Relaxed structures: Sn3Ge2

Hydrostatic pressure was applied to Sn3Ge2. The atoms and the lattice relaxed at each pressure.

Sn3Ge2 (Imm2), relaxed in PBEsol (our DFT code):
{"group": "Imm2", "cell": {"a": 4.385, "b": 4.385, "c": 31.074}, "sites": [["Ge", "2a", 0, 0, 0.5474], ["Ge", "2b", 0, 0.5, 0.2974], ["Ge", "2b", 0, 0.5, 0.5052], ["Ge", "2b", 0, 0.5, 0.7], ["Sn", "2a", 0, 0, 0.1516], ["Sn", "2a", 0, 0, 0.3459], ["Sn", "2a", 0, 0, 0.7487], ["Sn", "2a", 0, 0, 0.9566], ["Sn", "2b", 0, 0.5, 0.0959], ["Sn", "2b", 0, 0.5, 0.9013]]}

Sn3Ge2 (Imm2), relaxed in BEEF-vdW (VASP):
{"group": "Imm2", "cell": {"a": 4.493, "b": 4.493, "c": 31.895}, "sites": [["Ge", "2a", 0, 0, 0.9525], ["Ge", "2b", 0, 0.5, 0.3], ["Ge", "2b", 0, 0.5, 0.4949], ["Ge", "2b", 0, 0.5, 0.7027], ["Sn", "2a", 0, 0, 0.1542], ["Sn", "2a", 0, 0, 0.3483], ["Sn", "2a", 0, 0, 0.5436], ["Sn", "2a", 0, 0, 0.7513], ["Sn", "2b", 0, 0.5, 0.0987], ["Sn", "2b", 0, 0.5, 0.9039]]}

Sn3Ge2 (Imm2), relaxed in AM05 (VASP):
{"group": "Imm2", "cell": {"a": 4.401, "b": 4.402, "c": 31.194}, "sites": [["Ge", "2a", 0, 0, 0.2974], ["Ge", "2a", 0, 0, 0.505], ["Ge", "2a", 0, 0, 0.7], ["Ge", "2b", 0, 0.5, 0.5475], ["Sn", "2a", 0, 0, 0.0961], ["Sn", "2a", 0, 0, 0.9013], ["Sn", "2b", 0, 0.5, 0.1516], ["Sn", "2b", 0, 0.5, 0.346], ["Sn", "2b", 0, 0.5, 0.7487], ["Sn", "2b", 0, 0.5, 0.9564]]}

Sn3Ge2 (Imm2), relaxed in r2SCAN+SOC (our DFT code):
{"group": "Imm2", "cell": {"a": 4.394, "b": 4.397, "c": 31.157}, "sites": [["Ge", "2a", 0, 0, 0.5475], ["Ge", "2b", 0, 0.5, 0.2974], ["Ge", "2b", 0, 0.5, 0.5051], ["Ge", "2b", 0, 0.5, 0.7001], ["Sn", "2a", 0, 0, 0.1516], ["Sn", "2a", 0, 0, 0.3458], ["Sn", "2a", 0, 0, 0.7487], ["Sn", "2a", 0, 0, 0.9564], ["Sn", "2b", 0, 0.5, 0.0961], ["Sn", "2b", 0, 0.5, 0.9012]]}

Sn3Ge2 (Imm2), relaxed in HSE06 (our DFT code):
{"group": "Imm2", "cell": {"a": 4.39, "b": 4.398, "c": 31.138}, "sites": [["Ge", "2a", 0, 0, 0.9523], ["Ge", "2b", 0, 0.5, 0.2999], ["Ge", "2b", 0, 0.5, 0.4952], ["Ge", "2b", 0, 0.5, 0.7026], ["Sn", "2a", 0, 0, 0.154], ["Sn", "2a", 0, 0, 0.3483], ["Sn", "2a", 0, 0, 0.5438], ["Sn", "2a", 0, 0, 0.7512], ["Sn", "2b", 0, 0.5, 0.0989], ["Sn", "2b", 0, 0.5, 0.9038]]}

Sn3Ge2 (Imm2), at 0.5 GPa, relaxed in r2SCAN (our DFT code):
{"group": "Imm2", "cell": {"a": 4.383, "b": 4.383, "c": 31.059}, "sites": [["Ge", "2a", 0, 0, 0.5475], ["Ge", "2b", 0, 0.5, 0.2973], ["Ge", "2b", 0, 0.5, 0.5051], ["Ge", "2b", 0, 0.5, 0.7001], ["Sn", "2a", 0, 0, 0.1517], ["Sn", "2a", 0, 0, 0.3458], ["Sn", "2a", 0, 0, 0.7487], ["Sn", "2a", 0, 0, 0.9565], ["Sn", "2b", 0, 0.5, 0.0961], ["Sn", "2b", 0, 0.5, 0.9012]]}

Sn3Ge2 (Imm2), at 0.5 GPa, relaxed in PBEsol (our DFT code):
{"group": "Imm2", "cell": {"a": 4.37, "b": 4.371, "c": 30.969}, "sites": [["Ge", "2a", 0, 0, 0.5473], ["Ge", "2b", 0, 0.5, 0.2974], ["Ge", "2b", 0, 0.5, 0.5053], ["Ge", "2b", 0, 0.5, 0.7], ["Sn", "2a", 0, 0, 0.1516], ["Sn", "2a", 0, 0, 0.3458], ["Sn", "2a", 0, 0, 0.7487], ["Sn", "2a", 0, 0, 0.9566], ["Sn", "2b", 0, 0.5, 0.0959], ["Sn", "2b", 0, 0.5, 0.9013]]}

Sn3Ge2 (Imm2), at 0.5 GPa, relaxed in AM05 (VASP):
{"group": "Imm2", "cell": {"a": 4.386, "b": 4.387, "c": 31.086}, "sites": [["Ge", "2a", 0, 0, 0.5475], ["Ge", "2b", 0, 0.5, 0.2974], ["Ge", "2b", 0, 0.5, 0.5051], ["Ge", "2b", 0, 0.5, 0.7], ["Sn", "2a", 0, 0, 0.1516], ["Sn", "2a", 0, 0, 0.3459], ["Sn", "2a", 0, 0, 0.7487], ["Sn", "2a", 0, 0, 0.9564], ["Sn", "2b", 0, 0.5, 0.0961], ["Sn", "2b", 0, 0.5, 0.9013]]}

Sn3Ge2 (Imm2), at 0.5 GPa, relaxed in HSE06 (our DFT code):
{"group": "Imm2", "cell": {"a": 4.376, "b": 4.384, "c": 31.043}, "sites": [["Ge", "2a", 0, 0, 0.9523], ["Ge", "2b", 0, 0.5, 0.2999], ["Ge", "2b", 0, 0.5, 0.4951], ["Ge", "2b", 0, 0.5, 0.7026], ["Sn", "2a", 0, 0, 0.154], ["Sn", "2a", 0, 0, 0.3483], ["Sn", "2a", 0, 0, 0.5437], ["Sn", "2a", 0, 0, 0.7512], ["Sn", "2b", 0, 0.5, 0.0989], ["Sn", "2b", 0, 0.5, 0.9038]]}

Sn3Ge2 (Imm2), at 1 GPa, relaxed in r2SCAN (our DFT code):
{"group": "Imm2", "cell": {"a": 4.369, "b": 4.37, "c": 30.965}, "sites": [["Ge", "2a", 0, 0, 0.9525], ["Ge", "2b", 0, 0.5, 0.2999], ["Ge", "2b", 0, 0.5, 0.4949], ["Ge", "2b", 0, 0.5, 0.7027], ["Sn", "2a", 0, 0, 0.1542], ["Sn", "2a", 0, 0, 0.3483], ["Sn", "2a", 0, 0, 0.5435], ["Sn", "2a", 0, 0, 0.7513], ["Sn", "2b", 0, 0.5, 0.0988], ["Sn", "2b", 0, 0.5, 0.904]]}

Sn3Ge2 (Imm2), at 1 GPa, relaxed in PBEsol (our DFT code):
{"group": "Imm2", "cell": {"a": 4.356, "b": 4.357, "c": 30.87}, "sites": [["Ge", "2a", 0, 0, 0.5473], ["Ge", "2b", 0, 0.5, 0.2974], ["Ge", "2b", 0, 0.5, 0.5053], ["Ge", "2b", 0, 0.5, 0.7], ["Sn", "2a", 0, 0, 0.1516], ["Sn", "2a", 0, 0, 0.3458], ["Sn", "2a", 0, 0, 0.7487], ["Sn", "2a", 0, 0, 0.9567], ["Sn", "2b", 0, 0.5, 0.0959], ["Sn", "2b", 0, 0.5, 0.9014]]}

Sn3Ge2 (Imm2), at 1 GPa, relaxed in AM05 (VASP):
{"group": "Imm2", "cell": {"a": 4.372, "b": 4.373, "c": 30.983}, "sites": [["Ge", "2a", 0, 0, 0.5474], ["Ge", "2b", 0, 0.5, 0.2974], ["Ge", "2b", 0, 0.5, 0.5051], ["Ge", "2b", 0, 0.5, 0.7], ["Sn", "2a", 0, 0, 0.1516], ["Sn", "2a", 0, 0, 0.3459], ["Sn", "2a", 0, 0, 0.7487], ["Sn", "2a", 0, 0, 0.9564], ["Sn", "2b", 0, 0.5, 0.096], ["Sn", "2b", 0, 0.5, 0.9013]]}

Sn3Ge2 (Imm2), at 1 GPa, relaxed in HSE06 (our DFT code):
{"group": "Imm2", "cell": {"a": 4.362, "b": 4.371, "c": 30.952}, "sites": [["Ge", "2a", 0, 0, 0.9524], ["Ge", "2b", 0, 0.5, 0.2999], ["Ge", "2b", 0, 0.5, 0.4951], ["Ge", "2b", 0, 0.5, 0.7026], ["Sn", "2a", 0, 0, 0.154], ["Sn", "2a", 0, 0, 0.3483], ["Sn", "2a", 0, 0, 0.5437], ["Sn", "2a", 0, 0, 0.7512], ["Sn", "2b", 0, 0.5, 0.0989], ["Sn", "2b", 0, 0.5, 0.9039]]}

Sn3Ge2 (Imm2), at 2 GPa, relaxed in r2SCAN (our DFT code):
{"group": "Imm2", "cell": {"a": 4.343, "b": 4.344, "c": 30.799}, "sites": [["Ge", "2a", 0, 0, 0.9525], ["Ge", "2b", 0, 0.5, 0.2999], ["Ge", "2b", 0, 0.5, 0.4948], ["Ge", "2b", 0, 0.5, 0.7027], ["Sn", "2a", 0, 0, 0.1542], ["Sn", "2a", 0, 0, 0.3483], ["Sn", "2a", 0, 0, 0.5434], ["Sn", "2a", 0, 0, 0.7513], ["Sn", "2b", 0, 0.5, 0.0988], ["Sn", "2b", 0, 0.5, 0.904]]}

Sn3Ge2 (Imm2), at 2 GPa, relaxed in PBEsol (our DFT code):
{"group": "Imm2", "cell": {"a": 4.331, "b": 4.333, "c": 30.683}, "sites": [["Ge", "2a", 0, 0, 0.2973], ["Ge", "2a", 0, 0, 0.5054], ["Ge", "2a", 0, 0, 0.7], ["Ge", "2b", 0, 0.5, 0.5473], ["Sn", "2a", 0, 0, 0.0958], ["Sn", "2a", 0, 0, 0.9014], ["Sn", "2b", 0, 0.5, 0.1516], ["Sn", "2b", 0, 0.5, 0.3458], ["Sn", "2b", 0, 0.5, 0.7487], ["Sn", "2b", 0, 0.5, 0.9567]]}

Sn3Ge2 (Imm2), at 2 GPa, relaxed in BEEF-vdW (VASP):
{"group": "Imm2", "cell": {"a": 4.425, "b": 4.426, "c": 31.409}, "sites": [["Ge", "2a", 0, 0, 0.2999], ["Ge", "2a", 0, 0, 0.4948], ["Ge", "2a", 0, 0, 0.7027], ["Ge", "2b", 0, 0.5, 0.9526], ["Sn", "2a", 0, 0, 0.0987], ["Sn", "2a", 0, 0, 0.904], ["Sn", "2b", 0, 0.5, 0.1542], ["Sn", "2b", 0, 0.5, 0.3483], ["Sn", "2b", 0, 0.5, 0.5434], ["Sn", "2b", 0, 0.5, 0.7513]]}

Sn3Ge2 (Imm2), at 2 GPa, relaxed in AM05 (VASP):
{"group": "Imm2", "cell": {"a": 4.346, "b": 4.347, "c": 30.792}, "sites": [["Ge", "2a", 0, 0, 0.2974], ["Ge", "2a", 0, 0, 0.5052], ["Ge", "2a", 0, 0, 0.7], ["Ge", "2b", 0, 0.5, 0.5474], ["Sn", "2a", 0, 0, 0.096], ["Sn", "2a", 0, 0, 0.9013], ["Sn", "2b", 0, 0.5, 0.1516], ["Sn", "2b", 0, 0.5, 0.3459], ["Sn", "2b", 0, 0.5, 0.7487], ["Sn", "2b", 0, 0.5, 0.9565]]}

Sn3Ge2 (Imm2), at 2 GPa, relaxed in r2SCAN+SOC (our DFT code):
{"group": "Imm2", "cell": {"a": 4.342, "b": 4.343, "c": 30.791}, "sites": [["Ge", "2a", 0, 0, 0.5474], ["Ge", "2b", 0, 0.5, 0.2973], ["Ge", "2b", 0, 0.5, 0.5052], ["Ge", "2b", 0, 0.5, 0.7001], ["Sn", "2a", 0, 0, 0.1517], ["Sn", "2a", 0, 0, 0.3458], ["Sn", "2a", 0, 0, 0.7487], ["Sn", "2a", 0, 0, 0.9566], ["Sn", "2b", 0, 0.5, 0.096], ["Sn", "2b", 0, 0.5, 0.9013]]}

Sn3Ge2 (Imm2), at 2 GPa, relaxed in HSE06 (our DFT code):
{"group": "Imm2", "cell": {"a": 4.336, "b": 4.347, "c": 30.783}, "sites": [["Ge", "2a", 0, 0, 0.2999], ["Ge", "2a", 0, 0, 0.4951], ["Ge", "2a", 0, 0, 0.7027], ["Ge", "2b", 0, 0.5, 0.9524], ["Sn", "2a", 0, 0, 0.0989], ["Sn", "2a", 0, 0, 0.9039], ["Sn", "2b", 0, 0.5, 0.1541], ["Sn", "2b", 0, 0.5, 0.3483], ["Sn", "2b", 0, 0.5, 0.5436], ["Sn", "2b", 0, 0.5, 0.7512]]}
